Al3B5N8 (C2)

The starting structure is that of BN (P6_3/mmc), with 3/8 of the B replaced by Al in one ordered arrangement.

How was it computed?
Structure relaxed by rev-vdW-DF2 in the program VASP. Also run on that structure: the hybrid HSE06@PBE (GPAW) and LAK (VASP).

Computing times, on virtual CPUs of a shared server
Method | k-points | One run
rev-vdW-DF2 (VASP) | 6×6×5 | not given
LAK (VASP) | 6×6×5 | not given
HSE06@PBE (GPAW) | 4×4×3 | 6.5 min on 4 CPUs
One run is the wall time to compute the 16-atom cell from scratch, at fixed geometry with those k-points, plus any analysis of its bands, orbitals and charges, which differs between methods.

A machine-learned potential finds that this structure, once disturbed, distorts and gains at least 16 meV per atom. The HSE06@PBE k-mesh misses a band edge, which was reached by a step of 0.14 eV along the rev-vdW-DF2 bands.

Where are the atoms?
The crystal is monoclinic (C2). Its primitive cell in POSCAR format:
Al3B5N8
1.0
2.3312 1.0902 5.4928
-2.3312 1.0902 5.4928
0 -5.4727 0.0004
B N Al
5 8 3
Direct
0.051 0.4231 0.3788
0.9402 0.0598 0.5
0.5769 0.949 0.6212
0.4508 0.5535 0.7409
0.4465 0.5492 0.2591
0.7949 0.2727 0.7247
0.7416 0.7349 0.4049
0.7273 0.2051 0.2753
0.7366 0.8573 0.8671
0.3437 0.6563 0
0.2651 0.2584 0.5951
0.2649 0.7351 0.5
0.1427 0.2634 0.1329
0.0006 0.435 0.8372
0.952 0.048 0
0.565 0.9994 0.1628

B has 3 N at 1.45 to 1.57 Å.

What does the calculation predict?
Band gap (eV): rev-vdW-DF2 gives 2.99, HSE06@PBE gives 4.35, LAK gives 3.77
Formation energy (eV/atom): rev-vdW-DF2 gives −1.165
Volume per atom (Å³): rev-vdW-DF2 gives 8.76
Harmonic-mean electron mass (m_e): rev-vdW-DF2 gives 0.996

In rev-vdW-DF2 the gap is direct; the valence edge is mainly N p; the conduction edge is mainly B p.